Relaxed structures: TeO3

In TeO3, one Te atom in 8 was replaced by P, Ti or Ru. All runs used one cell of 32 atoms, in which the atoms and the lattice relaxed.

P substituting for Te in TeO3 (R-3c), 1 in 8, spin-polarized, relaxed in r2SCAN (VASP):
{"group": "R-3", "cell": {"a": 9.75, "c": 12.903}, "sites": [["O", "18f", 0.0031, 0.1822, 0.2477], ["O", "18f", 0.0062, 0.322, 0.7449], ["O", "18f", 0.01, 0.1656, 0.9156], ["O", "18f", 0.0221, 0.8666, 0.4235], ["P", "3b", 0, 0, 0.5], ["Te", "3a", 0, 0, 0], ["Te", "9d", 0, 0.5, 0.5], ["Te", "9e", 0, 0.5, 0]]}

P substituting for Te in TeO3 (R-3c), 1 in 8, spin-polarized, relaxed in PBEsol (VASP):
{"group": "R-3", "cell": {"a": 9.803, "c": 12.978}, "sites": [["O", "18f", 0.0027, 0.1789, 0.2479], ["O", "18f", 0.0064, 0.3252, 0.7448], ["O", "18f", 0.0069, 0.1655, 0.9156], ["O", "18f", 0.0201, 0.8653, 0.424], ["P", "3b", 0, 0, 0.5], ["Te", "3a", 0, 0, 0], ["Te", "9d", 0, 0.5, 0.5], ["Te", "9e", 0, 0.5, 0]]}

Ti substituting for Te in TeO3 (R-3c), 1 in 8, spin-polarized, relaxed in r2SCAN (VASP):
{"group": "R-3", "cell": {"a": 9.924, "c": 13.149}, "sites": [["O", "18f", 0.0001, 0.3165, 0.7514], ["O", "18f", 0.0002, 0.8162, 0.7503], ["O", "18f", 0.0171, 0.1666, 0.9169], ["O", "18f", 0.0237, 0.855, 0.4146], ["Te", "3a", 0, 0, 0], ["Te", "9d", 0, 0.5, 0.5], ["Te", "9e", 0, 0.5, 0], ["Ti", "3b", 0, 0, 0.5]]}

Ti substituting for Te in TeO3 (R-3c), 1 in 8, spin-polarized, relaxed in PBEsol (VASP):
{"group": "R-3", "cell": {"a": 9.983, "c": 13.208}, "sites": [["O", "18f", 0.0005, 0.8192, 0.7504], ["O", "18f", 0.001, 0.3197, 0.7506], ["O", "18f", 0.014, 0.1666, 0.9169], ["O", "18f", 0.0247, 0.856, 0.4156], ["Te", "3a", 0, 0, 0], ["Te", "9d", 0, 0.5, 0.5], ["Te", "9e", 0, 0.5, 0], ["Ti", "3b", 0, 0, 0.5]]}

Ru substituting for Te in TeO3 (R-3c), 1 in 8, spin-polarized, relaxed in r2SCAN (VASP):
{"group": "R-3", "cell": {"a": 9.853, "c": 13.057}, "sites": [["O", "18f", 0.0012, 0.8197, 0.7491], ["O", "18f", 0.0015, 0.6816, 0.248], ["O", "18f", 0.0152, 0.1669, 0.917], ["O", "18f", 0.0152, 0.8501, 0.416], ["Ru", "3b", 0, 0, 0.5], ["Te", "3a", 0, 0, 0], ["Te", "9d", 0, 0.5, 0.5], ["Te", "9e", 0, 0.5, 0]]}

Ru substituting for Te in TeO3 (R-3c), 1 in 8, spin-polarized, relaxed in PBEsol (VASP):
{"group": "R-3", "cell": {"a": 9.9, "c": 13.117}, "sites": [["O", "18f", 0.0016, 0.6784, 0.2478], ["O", "18f", 0.0016, 0.8232, 0.7488], ["O", "18f", 0.0118, 0.1668, 0.917], ["O", "18f", 0.0135, 0.8499, 0.4167], ["Ru", "3b", 0, 0, 0.5], ["Te", "3a", 0, 0, 0], ["Te", "9d", 0, 0.5, 0.5], ["Te", "9e", 0, 0.5, 0]]}
